Relaxed structures: FeIrAl2

The amount of Zn in FeIrAl2 was varied, by putting it in place of one Al atom in cells of 32, 16 and 8 atoms. In each cell the atoms and the lattice relaxed.

Zn substituting for Al in FeIrAl2 (Fm-3m), 6.25% Zn, spin-polarized, relaxed in PBEsol (VASP):
{"group": "F-43m", "cell": {"a": 11.699}, "sites": [["Al", "4a", 0, 0, 0], ["Al", "4b", 0, 0, 0.5], ["Al", "4c", 0.25, 0.25, 0.25], ["Al", "24f", 0, 0, 0.2503], ["Al", "24g", 0.0002, 0.25, 0.25], ["Fe", "16e", 0.1252, 0.1252, 0.3748], ["Fe", "16e", 0.1254, 0.1254, 0.8746], ["Ir", "16e", 0.1244, 0.1244, 0.6244], ["Ir", "16e", 0.1247, 0.1247, 0.1247], ["Zn", "4d", 0.25, 0.25, 0.75]]}

Zn substituting for Al in FeIrAl2 (Fm-3m), 12.5% Zn, spin-polarized, relaxed in PBEsol (VASP):
{"group": "P-43m", "cell": {"a": 5.854}, "sites": [["Al", "1b", 0.5, 0.5, 0.5], ["Al", "3c", 0, 0.5, 0.5], ["Al", "3d", 0, 0, 0.5], ["Fe", "4e", 0.249, 0.249, 0.249], ["Ir", "4e", 0.2518, 0.2518, 0.7482], ["Zn", "1a", 0, 0, 0]]}

Zn substituting for Al in FeIrAl2 (Fm-3m), 25% Zn, spin-polarized, relaxed in PBEsol (VASP):
8
Lattice="2.9292 -2.9292 0 2.9292 2.9292 0 0 0 5.8624" pbc="T T T"
Ir 0 0 0.026
Al 1.465 -1.465 1.466
Al 1.465 1.465 1.466
Fe 0 0 2.942
Ir 2.929 0 2.905
Al 1.465 -1.465 4.397
Zn 1.465 1.465 4.397
Fe 2.929 0 5.852
